Relaxed structures: Mn5PtNi6

One point defect at a time was put into Mn5PtNi6: Ni vacancy (next to 6 Mn, 4 Ni and 2 Pt); Ni vacancy (next to 8 Mn and 4 Ni); O interstitial. The perfect cell has 24 atoms. Its lattice was held, and the atoms relaxed.

Mn5PtNi6 (Pmmm), spin-polarized, relaxed in PBEsol:
{"group": "Pmmm", "cell": {"a": 3.312, "b": 5.358, "c": 8.04}, "sites": [["Mn", "1e", 0, 0.5, 0], ["Mn", "2q", 0, 0, 0.3296], ["Mn", "2r", 0, 0.5, 0.3347], ["Ni", "2p", 0.5, 0.2495, 0.5], ["Ni", "4v", 0.5, 0.2563, 0.1726], ["Pt", "1a", 0, 0, 0]]}

Mn5PtNi6 (Pmmm), spin-polarized, relaxed in r2SCAN (doubtful: it relaxed to a cell whose proportions differ from the given one's by over 8%):
{"group": "Pmmm", "cell": {"a": 3.15, "b": 5.617, "c": 8.4}, "sites": [["Mn", "1e", 0, 0.5, 0], ["Mn", "2q", 0, 0, 0.3279], ["Mn", "2r", 0, 0.5, 0.3343], ["Ni", "2p", 0.5, 0.2474, 0.5], ["Ni", "4v", 0.5, 0.2586, 0.1714], ["Pt", "1a", 0, 0, 0]]}

A neutral Ni vacancy (next to 6 Mn, 4 Ni and 2 Pt) in Mn5PtNi6 (Pmmm), 24-atom cell, spin-polarized, relaxed in PBEsol:
23
Lattice="-3.3116 5.3585 0 -3.3116 -5.3585 0 3.3116 0 8.0401" pbc="T T T"
Mn -3.231 -2.704 0.014
Pt -6.474 0.05 0.048
Pt -3.461 0.05 0.048
Mn -3.392 2.654 0.014
Ni -4.967 -1.517 1.374
Ni -1.656 -1.254 1.362
Ni -1.656 1.341 1.378
Mn -3.407 0.011 2.625
Mn 0.095 0.011 2.625
Mn -3.209 -2.699 2.662
Mn -3.414 2.659 2.662
Ni -1.656 -1.303 4.004
Ni -1.656 1.339 3.964
Ni -1.656 3.993 4.009
Ni -1.656 -4.026 4.087
Mn 0.001 -2.672 5.346
Mn -0.001 2.686 5.346
Mn -3.323 -0.001 5.394
Mn 0.012 -0.001 5.394
Ni -1.656 1.383 6.539
Ni -1.656 -1.418 6.662
Ni 1.656 -1.309 6.722
Ni 1.656 1.354 6.736

A neutral Ni vacancy (next to 6 Mn, 4 Ni and 2 Pt) in Mn5PtNi6 (Pmmm), 24-atom cell, spin-polarized, relaxed in r2SCAN (doubtful: it relaxed to a cell whose proportions differ from the given one's by over 8%):
23
Lattice="-3.1499 5.6172 0 -3.1499 -5.6172 0 3.1499 0 8.4005" pbc="T T T"
Mn -3.066 -2.867 0.03
Mn -3.234 2.75 0.03
Pt -6.157 0.071 0.068
Pt -3.293 0.071 0.068
Ni -4.725 -1.582 1.389
Ni -1.575 -1.326 1.414
Ni -1.575 1.43 1.431
Mn -3.233 0.03 2.721
Mn 0.084 0.03 2.721
Mn -3.068 -2.831 2.777
Mn -3.231 2.786 2.777
Ni -1.575 -1.363 4.175
Ni -1.575 1.396 4.158
Ni -1.575 4.204 4.172
Ni -1.575 -4.224 4.26
Mn 0.003 -2.798 5.593
Mn -3.162 -0.009 5.631
Mn 0.012 -0.009 5.631
Mn -0.003 2.819 5.593
Ni -1.575 1.419 6.854
Ni -1.575 -1.487 6.992
Ni 1.575 -1.381 7.044
Ni 1.575 1.433 7.027

A neutral Ni vacancy (next to 8 Mn and 4 Ni) in Mn5PtNi6 (Pmmm), 24-atom cell, spin-polarized, relaxed in PBEsol:
{"group": "Fmm2", "cell": {"a": 6.623, "b": 16.08, "c": 10.717}, "sites": [["Mn", "8b", 0.25, 0.25, 0.2511], ["Mn", "16e", 0.2374, 0.0812, 0.2479], ["Mn", "16e", 0.2382, 0.0837, 0.0016], ["Ni", "4a", 0, 0, 0.3834], ["Ni", "4a", 0, 0, 0.6249], ["Ni", "4a", 0, 0, 0.866], ["Ni", "8c", 0, 0.161, 0.6273], ["Ni", "8c", 0, 0.1623, 0.3746], ["Ni", "8c", 0, 0.1626, 0.8688], ["Ni", "8c", 0, 0.1682, 0.13], ["Pt", "8b", 0.25, 0.25, 0.4997]]}

A neutral Ni vacancy (next to 8 Mn and 4 Ni) in Mn5PtNi6 (Pmmm), 24-atom cell, spin-polarized, relaxed in r2SCAN (doubtful: it relaxed to a cell whose proportions differ from the given one's by over 8%):
{"group": "Fmm2", "cell": {"a": 6.3, "b": 16.801, "c": 11.234}, "sites": [["Mn", "8b", 0.25, 0.25, 0.252], ["Mn", "16e", 0.2373, 0.0802, 0.2464], ["Mn", "16e", 0.2379, 0.0825, 0.0033], ["Ni", "4a", 0, 0, 0.3839], ["Ni", "4a", 0, 0, 0.6245], ["Ni", "4a", 0, 0, 0.867], ["Ni", "8c", 0, 0.1616, 0.3743], ["Ni", "8c", 0, 0.1618, 0.628], ["Ni", "8c", 0, 0.162, 0.8677], ["Ni", "8c", 0, 0.1699, 0.1302], ["Pt", "8b", 0.25, 0.25, 0.4982]]}

A neutral O interstitial in Mn5PtNi6 (Pmmm), 24-atom cell, spin-polarized, relaxed in PBEsol:
{"group": "Fmmm", "cell": {"a": 6.623, "b": 10.717, "c": 16.08}, "sites": [["Mn", "8g", 0.2175, 0, 0], ["Mn", "16j", 0.25, 0.25, 0.1662], ["Mn", "16n", 0.2426, 0, 0.1691], ["Ni", "16m", 0, 0.1231, 0.4064], ["Ni", "16m", 0, 0.1254, 0.0886], ["Ni", "16m", 0, 0.1261, 0.2502], ["O", "4b", 0, 0, 0.5], ["Pt", "8e", 0.25, 0.25, 0]]}

A neutral O interstitial in Mn5PtNi6 (Pmmm), 24-atom cell, spin-polarized, relaxed in r2SCAN (doubtful: it relaxed to a cell whose proportions differ from the given one's by over 8%):
{"group": "Fmmm", "cell": {"a": 6.3, "b": 11.234, "c": 16.801}, "sites": [["Mn", "8g", 0.205, 0, 0], ["Mn", "16j", 0.25, 0.25, 0.166], ["Mn", "16n", 0.2435, 0, 0.1698], ["Ni", "16m", 0, 0.1201, 0.4083], ["Ni", "16m", 0, 0.1258, 0.0897], ["Ni", "16m", 0, 0.1269, 0.2509], ["O", "4b", 0, 0, 0.5], ["Pt", "8e", 0.25, 0.25, 0]]}
